Relaxed structures: WIrRh2

One point defect at a time was put into WIrRh2: Rh vacancy (site 3 of 3); Rh-on-W antisite (site 1 of 2); Ir-on-W antisite (site 2 of 2). The perfect cell has 32 atoms. Its lattice was held, and the atoms relaxed.

WIrRh2 (Amm2), relaxed in r2SCAN:
{"group": "Amm2", "cell": {"a": 4.362, "b": 5.485, "c": 9.479}, "sites": [["Ir", "4e", 0.5, 0.2485, 0.4171], ["Rh", "2a", 0, 0, 0.5001], ["Rh", "2b", 0.5, 0, 0.167], ["Rh", "4d", 0, 0.2497, 0.7492], ["W", "2a", 0, 0, 0.9998], ["W", "2b", 0.5, 0, 0.6682]]}

WIrRh2 (Amm2), relaxed in PBEsol:
{"group": "Amm2", "cell": {"a": 4.347, "b": 5.461, "c": 9.44}, "sites": [["Ir", "4e", 0.5, 0.2483, 0.4169], ["Rh", "2a", 0, 0, 0.5001], ["Rh", "2b", 0.5, 0, 0.1671], ["Rh", "4d", 0, 0.2499, 0.7493], ["W", "2a", 0, 0, 0.0001], ["W", "2b", 0.5, 0, 0.6679]]}

A neutral Rh vacancy (site 3 of 3) in WIrRh2 (Amm2), 32-atom cell, relaxed in r2SCAN:
31
Lattice="-4.3619 5.4852 0 4.3619 5.4852 0 0 0 -9.4791" pbc="T T T"
Rh -2.183 5.482 -7.904
Rh 2.183 5.482 -7.904
W -2.177 8.224 -7.88
W 2.177 8.224 -7.88
Rh 0 1.356 -7.135
Rh 0 4.105 -7.116
Rh 0 6.856 -7.096
Rh 0 9.596 -7.116
Ir -2.184 4.125 -5.514
Ir 2.184 4.125 -5.514
Ir -2.187 6.848 -5.519
Ir 2.187 6.848 -5.519
W 0 2.736 -4.731
Rh 0 5.486 -4.718
W 0 8.25 -4.707
Rh 0 10.958 -4.723
Rh -2.199 2.788 -3.153
Rh 2.199 2.788 -3.153
W -2.222 5.447 -3.113
W 2.222 5.447 -3.113
Rh 0 4.12 -2.376
Rh 0 6.878 -2.393
Rh 0 1.351 -2.343
Ir -2.201 4.133 -0.823
Ir 2.201 4.133 -0.823
Ir -2.142 6.879 -0.805
Ir 2.142 6.879 -0.805
W 0 10.941 -0.076
Rh 0 2.71 -0.007
W 0 5.468 -0.001
Rh 0 8.234 -0.017

A neutral Rh vacancy (site 3 of 3) in WIrRh2 (Amm2), 32-atom cell, relaxed in PBEsol:
31
Lattice="-4.3472 5.4609 0 4.3472 5.4609 0 0 0 -9.4396" pbc="T T T"
W 0 5.444 -9.438
Rh -2.176 5.459 -7.868
Rh 2.176 5.459 -7.868
W -2.17 8.189 -7.851
W 2.17 8.189 -7.851
Rh 0 1.35 -7.102
Rh 0 4.089 -7.084
Rh 0 6.825 -7.066
Rh 0 9.555 -7.085
Ir -2.177 4.108 -5.493
Ir 2.177 4.108 -5.493
Ir -2.178 6.817 -5.498
Ir 2.178 6.817 -5.498
W 0 2.723 -4.709
Rh 0 5.461 -4.7
W 0 8.215 -4.684
Rh 0 10.912 -4.708
Rh -2.189 2.771 -3.138
Rh 2.189 2.771 -3.138
W -2.213 5.425 -3.104
W 2.213 5.425 -3.104
Rh 0 4.102 -2.365
Rh 0 6.844 -2.379
Rh 0 1.351 -2.337
Ir -2.191 4.11 -0.818
Ir 2.191 4.11 -0.818
Ir -2.14 6.848 -0.803
Ir 2.14 6.848 -0.803
W 0 10.894 -0.068
Rh 0 2.701 -0.007
Rh 0 8.195 -0.017

A neutral Rh-on-W antisite (site 1 of 2) in WIrRh2 (Amm2), 32-atom cell, relaxed in r2SCAN:
{"group": "Cmm2", "cell": {"a": 8.724, "b": 10.97, "c": 9.479}, "sites": [["Ir", "8f", 0.2486, 0.3759, 0.0826], ["Ir", "8f", 0.249, 0.3762, 0.5826], ["Rh", "2a", 0, 0, 0.0004], ["Rh", "2a", 0, 0, 0.5005], ["Rh", "2b", 0, 0.5, 0.4986], ["Rh", "4c", 0.25, 0.25, 0.3322], ["Rh", "4d", 0.2482, 0.5, 0.835], ["Rh", "4e", 0, 0.1266, 0.2528], ["Rh", "4e", 0, 0.1268, 0.748], ["Rh", "4e", 0, 0.2511, 0.0011], ["Rh", "4e", 0, 0.3753, 0.2507], ["Rh", "4e", 0, 0.376, 0.7503], ["W", "2b", 0, 0.5, 0], ["W", "4c", 0.25, 0.25, 0.8318], ["W", "4d", 0.2489, 0, 0.3321], ["W", "4e", 0, 0.248, 0.5004]]}

A neutral Rh-on-W antisite (site 1 of 2) in WIrRh2 (Amm2), 32-atom cell, relaxed in PBEsol:
{"group": "Cmm2", "cell": {"a": 8.694, "b": 10.922, "c": 9.44}, "sites": [["Ir", "8f", 0.2489, 0.3756, 0.0828], ["Ir", "8f", 0.2491, 0.3763, 0.5828], ["Rh", "2a", 0, 0, 0.0003], ["Rh", "2a", 0, 0, 0.5005], ["Rh", "2b", 0, 0.5, 0.4987], ["Rh", "4c", 0.25, 0.25, 0.3321], ["Rh", "4d", 0.2485, 0.5, 0.8347], ["Rh", "4e", 0, 0.1264, 0.7484], ["Rh", "4e", 0, 0.1265, 0.2524], ["Rh", "4e", 0, 0.2509, 0.0011], ["Rh", "4e", 0, 0.3751, 0.2505], ["Rh", "4e", 0, 0.376, 0.7502], ["W", "2b", 0, 0.5, 0.9998], ["W", "4c", 0.25, 0.25, 0.832], ["W", "4d", 0.249, 0, 0.3322], ["W", "4e", 0, 0.2483, 0.5002]]}

A neutral Ir-on-W antisite (site 2 of 2) in WIrRh2 (Amm2), 32-atom cell, relaxed in r2SCAN:
{"group": "Cmm2", "cell": {"a": 8.724, "b": 10.97, "c": 9.479}, "sites": [["Ir", "2b", 0, 0.5, 0.332], ["Ir", "4e", 0, 0.1231, 0.5829], ["Ir", "4e", 0, 0.1253, 0.0827], ["Ir", "4e", 0, 0.3729, 0.0815], ["Ir", "4e", 0, 0.3748, 0.5852], ["Rh", "2a", 0, 0, 0.8333], ["Rh", "2b", 0, 0.5, 0.8324], ["Rh", "4c", 0.25, 0.25, 0.0006], ["Rh", "4d", 0.2499, 0, 0.4976], ["Rh", "4e", 0, 0.2493, 0.3327], ["Rh", "8f", 0.2486, 0.1235, 0.2513], ["Rh", "8f", 0.249, 0.1245, 0.7511], ["W", "2a", 0, 0, 0.3315], ["W", "4c", 0.25, 0.25, 0.5011], ["W", "4d", 0.2497, 0.5, 0.9993], ["W", "4e", 0, 0.2518, 0.8316]]}

A neutral Ir-on-W antisite (site 2 of 2) in WIrRh2 (Amm2), 32-atom cell, relaxed in PBEsol:
{"group": "Cmm2", "cell": {"a": 8.694, "b": 10.922, "c": 9.44}, "sites": [["Ir", "2b", 0, 0.5, 0.3322], ["Ir", "4e", 0, 0.1232, 0.5831], ["Ir", "4e", 0, 0.1254, 0.083], ["Ir", "4e", 0, 0.373, 0.082], ["Ir", "4e", 0, 0.375, 0.5849], ["Rh", "2a", 0, 0, 0.8332], ["Rh", "2b", 0, 0.5, 0.8324], ["Rh", "4c", 0.25, 0.25, 0.0006], ["Rh", "4d", 0.2498, 0, 0.4979], ["Rh", "4e", 0, 0.2494, 0.3326], ["Rh", "8f", 0.2488, 0.1238, 0.2511], ["Rh", "8f", 0.2492, 0.1245, 0.7509], ["W", "2a", 0, 0, 0.3317], ["W", "4c", 0.25, 0.25, 0.5008], ["W", "4d", 0.2496, 0.5, 0.9993], ["W", "4e", 0, 0.2515, 0.8318]]}
